Relaxed structures: Zr2Au

Films of Zr2Au with (100) faces were cut to different thicknesses. Each has the bulk's composition, and bare surfaces. The in-plane lattice was held at the bulk's, and all atoms relaxed.

Zr2Au (I4/mmm), relaxed in PBE (VASP):
{"group": "I4/mmm", "cell": {"a": 3.308, "c": 11.691}, "sites": [["Au", "2a", 0, 0, 0], ["Zr", "4e", 0, 0, 0.3396]]}

The (100) surface of Zr2Au (I4/mmm), 5.0 Å film, relaxed in PBE (VASP):
9
Lattice="11.6907 0 0 0 3.3077 0 0 0 16.3078" pbc="T T F"
Au 5.845 1.654 6.491
Zr 1.974 1.654 6.714
Zr 9.717 1.654 6.714
Au 0 0 8.154
Zr 4.134 0 8.154
Zr 7.557 0 8.154
Zr 1.974 1.654 9.593
Zr 9.717 1.654 9.593
Au 5.845 1.654 9.817

The (100) surface of Zr2Au (I4/mmm), 6.6 Å film, relaxed in PBE (VASP):
12
Lattice="11.6907 0 0 0 3.3077 0 0 0 17.9616" pbc="T T F"
Zr 2.305 1.654 6.615
Zr 9.385 1.654 6.615
Au 5.845 1.654 6.76
Au 0 0 7.397
Zr 4.139 0 8.387
Zr 7.552 0 8.387
Zr 1.707 1.654 9.575
Zr 9.984 1.654 9.575
Au 5.845 1.654 10.565
Au 0 0 11.202
Zr 3.54 0 11.347
Zr 8.151 0 11.347

The (100) surface of Zr2Au (I4/mmm), 8.3 Å film, relaxed in PBE (VASP):
15
Lattice="11.6907 0 0 0 3.3077 0 0 0 19.6155" pbc="T T F"
Zr 2.028 1.654 6.622
Zr 9.663 1.654 6.622
Au 5.845 1.654 6.655
Au 0 0 7.864
Zr 3.973 0 8.177
Zr 7.718 0 8.177
Zr 1.749 1.654 9.808
Au 5.845 1.654 9.808
Zr 9.942 1.654 9.808
Zr 3.973 0 11.439
Zr 7.718 0 11.439
Au 0 0 11.752
Zr 2.028 1.654 12.993
Au 5.845 1.654 12.961
Zr 9.663 1.654 12.993
